Computed properties of Cu2NiAu (P4/mmm)

Cu2NiAu was built from Pd2NiAu (P4/mmm) by replacing Pd by Cu.

Structure relaxed by PBEsol in our DFT code. Relaxed separately: the hybrid HSE06 (our DFT code), the machine-learned potential PET-OMat-S and r2SCAN (our DFT code).

Computing times, on virtual CPUs of a shared AMD EPYC server
Method | k-points | One run
PBEsol (our DFT code) | 14×14×5 | 18 s on 1 CPU
r2SCAN (our DFT code) | 14×14×5 | 16 s on 1 CPU
r2SCAN+SOC (VASP) | 14×14×5 | not given
TM (VASP) | 14×14×5 | not given
HSE06 (our DFT code) | 11×11×4 | 53 s on 2 CPUs
RPA@PBEsol (VASP) | n/a | not given
PET-OMat-S | n/a | under 1 s on 1 CPU
PBEsol+DMFT (w2dynamics) | 22×22×10 | not given
One run is the wall time to compute the 4-atom cell from scratch, at fixed geometry with those k-points, plus any analysis of its bands, orbitals and charges, which differs between methods. The RPA's time for a cell covers about twenty starts of its program, on the primitive cell and several k-meshes, which count as one run. DMFT's k-points and times are for primitive cells, which can have fewer atoms, and one run covers its bands and all the iterations of its loop.

PBEsol: This metal's shear constants change too much with the k-mesh or smearing to give. The properties listed below are for a state with no moment on Ni. The Fermi velocity is from interpolated bands, which at times puts it 10 to 20% too low. HSE06 tends to make a metal's bands too wide and its moments too large, so a GGA is often nearer to measurement. The density of states is a broadened average over interpolated bands, and can be 20% or more from the value at the Fermi level itself.

The crystal is tetragonal (P4/mmm). Its primitive cell in fractional coordinates:
a, b, c = 2.778, 2.778, 6.485 Å; α, β, γ = 90°, 90°, 90°
Ni 0 0 0
Cu 0.5 0.5 0.2204
Cu 0.5 0.5 0.7796
Au 0 0 0.5

At 0 K, PBEsol finds no imaginary vibration at the zone centre, though PET-OMat-S finds a vibration that is very soft or unstable. In PBEsol it is unstable against its elements. The RPA's numerical error is about 5 meV per atom in a crystal with a clear gap and 15 in one without (40 in a magnetic metal), or at times three times that, so it doesn't resolve smaller differences. Its formation energies count from magnetic elements whose own energies can be 0.1 to 0.2 eV per atom off. In RPA@PBEsol (VASP), at the PBEsol geometry and so with some strain energy, this crystal's formation energy from the elements is 0.038 eV/atom.

Property | PBEsol | HSE06 | PET-OMat-S | r2SCAN
Formation energy (eV/atom) | 0.023 | 0.062 | 0.017 | 0.043
Volume per atom (Å³) | 12.51 | 12.93 | 13.06 | 12.69
Bulk modulus (GPa) | 180 | n/a | 154 | 171
Density of states at E_F (states/eV per atom) | 0.46 | 0.26 | n/a | 0.41
Highest phonon at Γ (cm⁻¹) | 256 | 238 | 243 | 247
Mean Fermi velocity (10⁵ m/s) | 5.3 | 8.8 | n/a | 6.0

It has no band gap in PBEsol. It has none in HSE06 either. BLYP in the program VASP disagrees on the volume per atom, giving 14.11 Å³. Dynamical mean-field theory (PBEsol+DMFT in w2dynamics; U = 8.5 eV and J = 0.93 eV on Ni d) describes the paramagnet at 600 K. Such results depend on U and J. The paramagnet is a Fermi liquid. It has a mass enhancement of 1.5 and no large unscreened d moment.